Crystal record: TiFePt2 (I4/mmm)

The starting structure is a calculated one from the Alexandria database (agm002358255).

Method
Structure relaxed by r2SCAN in our DFT code. Also run on that structure: PBEsol+SOC (VASP). Relaxed separately: the hybrid HSE06 (our DFT code) and PBEsol (our DFT code).

Computing times, on virtual CPUs of a shared AMD EPYC server
Method | k-points | One run
r2SCAN (our DFT code) | 12×12×12 | 72 s on 1 CPU
PBEsol (our DFT code) | 12×12×12 | 42 s on 1 CPU
PBEsol+SOC (VASP) | 12×12×12 | not given
r2SCAN-L (VASP) | 12×12×12 | not given
r2SCAN (our DFT code, second run) | 12×12×12 | 46 s on 1 CPU
HSE06 (our DFT code) | 10×10×10 | 49 s on 12 CPUs
HSE12s (our DFT code) | 10×10×10 | 76 s on 12 CPUs
RPA@PBEsol (VASP) | n/a | not given
PBEsol+DMFT (w2dynamics) | 16×16×16 | not given
One run is the wall time to compute the 4-atom cell from scratch, at fixed geometry with those k-points, plus any analysis of its bands, orbitals and charges, which differs between methods. The RPA's time for a cell covers about twenty starts of its program, on the primitive cell and several k-meshes, which count as one run. DMFT's k-points and times are for primitive cells, which can have fewer atoms, and one run covers its bands and all the iterations of its loop.

r2SCAN tends to overstate a metal's moments. The Fermi velocity is from interpolated bands, which at times puts it 10 to 20% too low. HSE06 tends to make a metal's bands too wide and its moments too large, so a GGA is often nearer to measurement. The density of states is a broadened average over interpolated bands, and can be 20% or more from the value at the Fermi level itself. Bulk TiFePt2 was computed with parallel spins. At its relaxed geometry under PBEsol, one antiparallel start ends about 55 meV per magnetic atom higher, and no other order was tried.

Structure
The crystal is tetragonal (I4/mmm). Its primitive cell in extended XYZ format, in Å:
4
Lattice="-1.9439 1.9439 3.8226 1.9439 -1.9439 3.8226 1.9439 1.9439 -3.8226" pbc="T T T"
Ti 0 0 0
Fe 0 0 3.823
Pt 0 1.944 1.911
Pt 1.944 0 1.911

Properties
Property | r2SCAN | HSE06 | PBEsol | PBEsol+SOC
Formation energy (eV/atom) | −0.779 | −0.924 | −0.706 | n/a
Spin moment per atom (μB) | 0.67 | 0.82 | 0.60 | 0.61
Volume per atom (Å³) | 14.44 | 14.58 | 14.02 | n/a
Bulk modulus (GPa) | 219 | 213 | 233 | n/a
Density of states at E_F (states/eV per atom) | 0.51 | 0.32 | 0.60 | 0.64
Shear modulus (GPa) | 108 | 105 | 122 | n/a
Debye temperature from elasticity (K) | 376 | 372 | 397 | n/a
Highest phonon at Γ (cm⁻¹) | n/a | n/a | 254 | n/a
Mean Fermi velocity (10⁵ m/s) | 4.7 | n/a | 4.1 | n/a

It has no band gap in r2SCAN, and the states at the Fermi level are mainly Ti d and Fe d. It has none in HSE06 or HSE12s either. The force field EAM disagrees on the shear modulus, giving 62 GPa. Dynamical mean-field theory (PBEsol+DMFT in w2dynamics; U = 6.6 eV and J = 0.82 eV on Fe d; U = 3.7 eV and J = 0.57 eV on Ti d) describes the paramagnet at 600 K. Such results depend on U and J. The paramagnet is a bad metal, in which d electrons of Fe scatter too strongly to form quasiparticles, so it has no mass enhancement. It has unscreened d moments of up to 2.4 μB.

Stability
At 0 K, PBEsol finds no imaginary vibration at the zone centre. The RPA's numerical error is about 5 meV per atom in a crystal with a clear gap and 15 in one without (40 in a magnetic metal), or at times three times that, so it doesn't resolve smaller differences. Its formation energies count from magnetic elements whose own energies can be 0.1 to 0.2 eV per atom off. In RPA@PBEsol (VASP), at the r2SCAN geometry and so with some strain energy, this crystal's formation energy from the elements is −0.764 eV/atom.